SrAsFeSnO6 (R3)

SrAsFeSnO6 was built from SrBiFeMnO6 (R3) by replacing Bi by As, then replacing Mn by Sn.

VASP relaxed the cell in PBE, with PBE PAW potentials (O, Fe, As, Sr_sv, Sn_d), a 520 eV cutoff, Gaussian smearing of 0.1 eV. A copy was also relaxed with the machine-learned potential PET-OMat-S.

Computing times, on virtual CPUs of a shared server
Method | k-points | One run
PBE (VASP) | 7×7×7 | 2.7 min on 8 CPUs
PET-OMat-S | n/a | under 1 s on 1 CPU
One run is the wall time to compute the 10-atom cell from scratch, at fixed geometry with those k-points, plus any analysis of its bands, orbitals and charges, which differs between methods.

The spins were started antiparallel, and another order may lie lower.

Trigonal, R3 (No. 146, hexagonal axes), with a = 5.709 Å, c = 14.488 Å
O 9b (0.2065, 0.2939, 0.1024), 9b (0.0141, 0.4301, 0.2554)
Sn 3a (0, 0, 0.9876)
Fe 3a (0, 0, 0.5167)
Sr 3a (0, 0, 0.7380)
As 3a (0, 0, 0.1844)

Sr has 6 O at 2.56 to 2.71 Å; Fe has 6 O at 1.94 to 2.21 Å; Sn has 6 O at 2.01 to 2.23 Å.

At 0 K, PET-OMat-S finds no imaginary vibration in a supercell of 80 atoms.

Property | PBE | PET-OMat-S
Band gap (eV) | 0.78 | n/a
Formation energy (eV/atom) | −1.624 | n/a
Spin moment per atom (μB) | 0.50 | n/a
Volume per atom (Å³) | 13.63 | 13.46
Bulk modulus (GPa) | n/a | 78

In PBE the valence edge is mainly O p and Fe d; the conduction edge is mainly Fe d.